Crystal record: CdPb3S3Se (Pmmm)

CdPb3S3Se was modelled from MgPb3S3Se (Pmmm; itself made from PbS by substitution) by replacing Mg by Cd.

The geometry is from r2SCAN (VASP, 450 eV cutoff) under symmetry constraints. Single-point runs followed with the hybrid HSE06 (VASP). Values from PBEsol (VASP) follow a separate relaxation.

Computing times, on virtual CPUs of a shared Intel Xeon server
Method | k-points | One run
r2SCAN (VASP) | 9×7×5 | 3.6 min on 4 CPUs
PBEsol (VASP) | 9×7×5 | 3.7 min on 1 CPU
TASK (VASP) | 9×7×5 | 11 min on 2 CPUs
HSE06 (VASP) | 8×6×6 | 32 min on 16 CPUs
One run is the wall time to compute the 8-atom cell from scratch, at fixed geometry with those k-points, plus any analysis of its bands, orbitals and charges, which differs between methods. HSE06 (VASP) takes its exact exchange from every second k-point along each axis.

Spin-orbit coupling is left out of the properties listed below, though the crystal holds Pb. The formation energy's elemental references include the S8 molecule.

Property | Method and value
Band gap (eV) | r2SCAN gives 0.33, HSE06 gives 0.62, PBEsol gives 0.00
Formation energy (eV/atom) | r2SCAN gives −0.641, PBEsol gives −0.502
Volume per atom (Å³) | r2SCAN gives 25.86, PBEsol gives 24.98
Harmonic-mean electron mass (m_e) | r2SCAN gives 0.313

In r2SCAN the gap is indirect; the valence edge is mainly Pb s, S p and Se p; the conduction edge is mainly Cd s and Pb p. TASK in the program VASP disagrees on the band gap, giving 0.89 eV.

At 0 K, the machine-learned potential PET-MAD-S 1.6 finds it unstable, with imaginary vibration at the zone centre (down to 59i cm⁻¹).

The crystal is orthorhombic (Pmmm). Its primitive cell in JSON:
{"lattice_angstrom": [[0.0, 4.1395, 0.0], [5.9586, 0.0, 0.0], [0.0, 0.0, -8.3878]], "species": ["Cd", "S", "S", "S", "Se", "Pb", "Pb", "Pb"], "fractional": [[0.5, 0.5, 0.5], [0.0, 0.5, 0.2755], [0.5, 0.0, 0.5], [0.0, 0.5, 0.7245], [0.5, 0.0, 0.0], [0.0, 0.0, 0.7363], [0.5, 0.5, 0.0], [0.0, 0.0, 0.2637]]}